Relaxed structures: ErNiO2

In ErNiO2, every Ni atom was replaced by Pd or Pt. Each began in the structure of ErNiO2, and the atoms and the lattice relaxed within its symmetry.

ErNiO2 (R-3m), spin-polarized, not the ground state, relaxed in PBEsol (VASP):
{"group": "R-3m", "cell": {"a": 3.51, "c": 16.565}, "sites": [["Er", "3a", 0, 0, 0], ["Ni", "3b", 0, 0, 0.5], ["O", "6c", 0, 0, 0.393]]}

ErPtO2 (R-3m), held on the lattice of ErNiO2, spin-polarized, relaxed in PBEsol (VASP):
{"group": "R-3m", "cell": {"a": 3.476, "c": 16.723}, "sites": [["Er", "3a", 0, 0, 0], ["O", "6c", 0, 0, 0.3849], ["Pt", "3b", 0, 0, 0.5]]}
